Relaxed structures: CrSi2

In CrSi2, one Si atom in 18 was replaced by Be, Mo or Pd. All runs used one cell of 27 atoms, in which the atoms and the lattice relaxed.

Be substituting for Si in CrSi2 (P6222), 1 in 18, spin-polarized, relaxed in r2SCAN:
27
Lattice="6.5643 3.7842 0.011 0 -7.5684 0 -4.3869 0 -6.2539" pbc="T T T"
Si -2.198 -2.536 -6.245
Si 0.07 -1.309 -6.239
Cr -2.171 -0.019 -6.24
Si 1.129 -3.14 -4.253
Si -1.115 -4.409 -4.188
Cr -1.098 -1.895 -4.163
Si -1.083 0.617 -4.169
Si 3.281 0.626 -4.151
Cr 1.091 1.882 -4.168
Si 3.271 3.164 -4.168
Cr 3.273 -1.89 -4.129
Si 1.092 -0.621 -4.14
Cr -1.096 -5.674 -2.114
Si 1.086 -4.405 -2.103
Si -1.104 -3.159 -2.092
Si 3.26 -3.168 -2.073
Cr 1.086 -1.902 -2.075
Si -1.094 -0.62 -2.075
Si 3.292 -0.625 -2.055
Cr 3.275 1.889 -2.08
Si 1.049 0.644 -1.989
Be 0 -6.293 0
Si 2.108 -5.093 -0.004
Cr 0 -3.763 0
Cr 4.349 -3.804 -0.003
Si 0 -1.156 0
Si 4.375 1.248 0.002

Be substituting for Si in CrSi2 (P6222), 1 in 18, spin-polarized, relaxed in PBEsol (doubtful):
27
Lattice="6.564 3.7847 0.011 0 -7.5694 0 -4.3867 0 -6.245" pbc="T T T"
Si -2.202 -2.535 -6.239
Si 0.075 -1.313 -6.233
Cr -2.172 -0.02 -6.235
Si -1.112 -4.414 -4.18
Si 1.131 -3.137 -4.247
Cr -1.1 -1.894 -4.161
Si -1.089 0.62 -4.163
Cr 1.092 1.883 -4.156
Si 3.272 3.166 -4.163
Cr 3.274 -1.892 -4.126
Si 1.096 -0.62 -4.135
Si 3.276 0.627 -4.147
Cr -1.096 -5.677 -2.108
Si 1.082 -4.405 -2.099
Si -1.099 -3.157 -2.087
Si 3.266 -3.165 -2.071
Cr 1.086 -1.902 -2.078
Si -1.095 -0.619 -2.071
Si 3.289 -0.63 -2.054
Cr 3.277 1.891 -2.073
Si 1.047 0.648 -1.987
Be 0 -6.289 0
Si 2.102 -5.098 -0.001
Cr 0 -3.764 0
Cr 4.349 -3.805 0.002
Si 0 -1.169 0
Si 4.379 1.25 0.005

Mo substituting for Si in CrSi2 (P6222), 1 in 18, relaxed in r2SCAN:
27
Lattice="6.6366 3.8043 0.0216 0 -7.6086 0 -4.4453 0 -6.3586" pbc="T T T"
Si -2.169 -5.097 -6.348
Si -2.251 -2.543 -6.34
Cr -2.167 -0.04 -6.333
Si -1.128 -4.433 -4.243
Si 1.062 -3.203 -4.227
Cr -1.127 -1.905 -4.215
Si 1.113 -0.688 -4.229
Si -1.079 0.59 -4.231
Si 3.315 0.647 -4.201
Cr 1.101 1.877 -4.231
Si 3.295 3.176 -4.241
Cr 3.336 -1.917 -4.15
Cr -1.145 -5.721 -2.187
Si 1.078 -4.493 -2.109
Si -1.124 -3.157 -2.136
Si 3.27 -3.214 -2.106
Cr 1.091 -1.927 -2.107
Si -1.103 -0.628 -2.096
Si 3.32 -0.628 -2.094
Si 1.129 0.602 -2.11
Cr 3.318 1.899 -2.122
Mo 0 -6.113 0
Cr 4.359 -3.845 -0.004
Cr 0 -3.709 0
Si 4.36 -1.293 0.011
Si 0 -1.152 0
Si 4.443 1.261 0.003

Mo substituting for Si in CrSi2 (P6222), 1 in 18, relaxed in PBEsol:
27
Lattice="6.6299 3.8045 0.0257 0 -7.609 0 -4.4448 0 -6.359" pbc="T T T"
Si -2.178 -5.094 -6.343
Si -2.254 -2.54 -6.341
Cr -2.176 -0.035 -6.331
Si -1.129 -4.435 -4.241
Si 1.064 -3.203 -4.23
Cr -1.128 -1.905 -4.218
Si 1.112 -0.69 -4.228
Si -1.085 0.593 -4.229
Si 3.306 0.645 -4.199
Cr 1.097 1.873 -4.227
Si 3.291 3.173 -4.234
Cr 3.331 -1.919 -4.145
Cr -1.146 -5.723 -2.188
Si 1.073 -4.494 -2.106
Si -1.121 -3.159 -2.134
Si 3.27 -3.212 -2.104
Cr 1.089 -1.931 -2.106
Si -1.106 -0.631 -2.1
Si 3.314 -0.63 -2.092
Si 1.121 0.601 -2.104
Cr 3.313 1.899 -2.116
Mo 0 -6.115 0
Cr 4.361 -3.84 -0.002
Cr 0 -3.704 0
Si 4.363 -1.289 0.009
Si 0 -1.153 0
Si 4.439 1.264 0.007

Pd substituting for Si in CrSi2 (P6222), 1 in 18, relaxed in r2SCAN:
27
Lattice="6.642 3.8228 0.03 0 -7.6456 0 -4.4573 0 -6.2971" pbc="T T T"
Si -2.329 -5.131 -6.283
Si -2.24 -2.55 -6.28
Cr -2.139 -0.065 -6.258
Si -1.149 -4.441 -4.228
Si 1.087 -3.2 -4.212
Cr -1.116 -1.913 -4.184
Si 1.112 -0.635 -4.182
Si -1.082 0.603 -4.19
Si 3.311 0.64 -4.155
Cr 1.097 1.908 -4.172
Si 3.302 3.198 -4.19
Cr 3.352 -1.892 -4.049
Cr -1.167 -5.715 -2.218
Si 1.073 -4.458 -2.085
Si -1.126 -3.183 -2.112
Si 3.266 -3.22 -2.077
Cr 1.088 -1.915 -2.095
Si -1.117 -0.625 -2.077
Si 1.097 0.623 -2.055
Cr 3.3 1.91 -2.083
Si 3.333 -0.618 -2.039
Pd 0 -6.378 0
Cr 4.324 -3.888 -0.009
Cr 0 -3.696 0
Si 4.514 -1.308 0.016
Si 0 -1.199 0
Si 4.424 1.273 0.013

Pd substituting for Si in CrSi2 (P6222), 1 in 18, relaxed in PBEsol:
27
Lattice="6.6421 3.8239 0.0314 0 -7.6477 0 -4.4587 0 -6.2928" pbc="T T T"
Si -2.337 -5.137 -6.277
Si -2.242 -2.551 -6.275
Cr -2.14 -0.065 -6.255
Si -1.151 -4.444 -4.225
Si 1.089 -3.199 -4.213
Cr -1.118 -1.911 -4.183
Si 1.111 -0.635 -4.176
Si -1.088 0.606 -4.189
Cr 1.097 1.905 -4.169
Si 3.303 3.198 -4.183
Si 3.308 0.64 -4.149
Cr 3.348 -1.893 -4.044
Cr -1.165 -5.717 -2.218
Si 1.073 -4.459 -2.085
Si -1.124 -3.184 -2.112
Si 3.271 -3.218 -2.072
Cr 1.087 -1.919 -2.093
Si -1.12 -0.625 -2.078
Cr 3.302 1.913 -2.078
Si 3.334 -0.62 -2.036
Si 1.095 0.625 -2.048
Pd 0 -6.376 0
Cr 4.324 -3.889 -0.006
Cr 0 -3.696 0
Si 4.52 -1.313 0.016
Si 0 -1.192 0
Si 4.425 1.273 0.014
